Sr2HfPbO6 (Fm-3m)

This crystal was built from Sr2HfSnO6 (Fm-3m) by replacing Sn by Pb.

How was it computed?
PBEsol: plane-wave DFT (VASP), gave the structure
HSE06@PBE: hybrid DFT (GPAW), at the PBEsol geometry
SevenNet-0: machine-learned potential, relaxed for itself
r2SCAN: meta-GGA DFT (VASP), at the PBEsol geometry

A machine-learned potential finds that this structure, once disturbed, distorts and gains at least 71 meV per atom. Spin-orbit coupling is left out of the properties listed below, though the crystal holds Pb.

What does the calculation predict?
Property | Method and value
Band gap (eV) | PBEsol gives 2.59, HSE06@PBE gives 4.36, r2SCAN gives 3.25
Formation energy (eV/atom) | PBEsol gives −2.596, SevenNet-0 gives −2.524
Volume per atom (Å³) | PBEsol gives 14.37, SevenNet-0 gives 14.93
Bulk modulus (GPa) | PBEsol gives 150, SevenNet-0 gives 134
Harmonic-mean electron mass (m_e) | PBEsol gives 0.317
Harmonic-mean hole mass (m_e) | r2SCAN gives 1.26
Mean electronic permittivity | PBEsol gives 4.73
Shear modulus (GPa) | PBEsol gives 75, SevenNet-0 gives 44
Highest TO phonon at Γ (cm⁻¹) | PBEsol gives 812, SevenNet-0 gives 788

In PBEsol the gap is direct; the valence edge is mainly O p; the conduction edge is mainly Pb s, O p and O s.

What is known of its stability?
At 0 K, PBEsol finds it unstable, with imaginary vibration at the zone centre (down to 186i cm⁻¹).

Where are the atoms?
Cubic, Fm-3m (No. 225), with a = 8.314 Å
O 24e (0, 0, 0.245)
Sr 8c (1/4, 1/4, 1/4)
Pb 4b (0, 0, 1/2)
Hf 4a (0, 0, 0)

Hf has 6 O at 2.03 Å; Pb has 6 O at 2.12 Å.

Computing times, on virtual CPUs of a shared server
Method | k-points | One run
PBEsol (VASP) | 5×5×5 | not given
r2SCAN (VASP) | 5×5×5 | not given
HSE06@PBE (GPAW) | 3×3×3 | 1.9 min on 4 CPUs
SevenNet-0 | n/a | under 1 s on 1 CPU
One run is the wall time to compute the 10-atom cell from scratch, at fixed geometry with those k-points, plus any analysis of its bands, orbitals and charges, which differs between methods.